Relaxed structures: MgCdS2

In MgCdS2, every S atom was replaced by Se or Te. Each began in the structure of MgCdS2, and the atoms and the lattice relaxed within its symmetry.

MgCdS2 (P3m1), relaxed in LDA (VASP):
{"group": "P3m1", "cell": {"a": 4.037, "c": 6.519}, "sites": [["Cd", "1b", "1/3", "2/3", 0.5029], ["Mg", "1a", 0, 0, 0.9959], ["S", "1a", 0, 0, 0.3685], ["S", "1b", "1/3", "2/3", 0.8867]]}

MgCdSe2 (P3m1), relaxed in LDA (VASP):
{"group": "P3m1", "cell": {"a": 4.221, "c": 6.838}, "sites": [["Cd", "1b", "1/3", "2/3", 0.5032], ["Mg", "1a", 0, 0, 0.9962], ["Se", "1a", 0, 0, 0.3698], ["Se", "1b", "1/3", "2/3", 0.8848]]}

MgCdTe2 (P3m1), relaxed in LDA (VASP):
{"group": "P3m1", "cell": {"a": 4.528, "c": 7.394}, "sites": [["Cd", "1b", "1/3", "2/3", 0.5028], ["Mg", "1a", 0, 0, 0.9985], ["Te", "1a", 0, 0, 0.3734], ["Te", "1b", "1/3", "2/3", 0.8793]]}

MgCdSe2 (P3m1), held on the lattice of MgCdS2, relaxed in LDA (VASP):
{"group": "P3m1", "cell": {"a": 4.037, "c": 6.519}, "sites": [["Cd", "1b", "1/3", "2/3", 0.5056], ["Mg", "1a", 0, 0, 0.9928], ["Se", "1a", 0, 0, 0.366], ["Se", "1b", "1/3", "2/3", 0.8897]]}
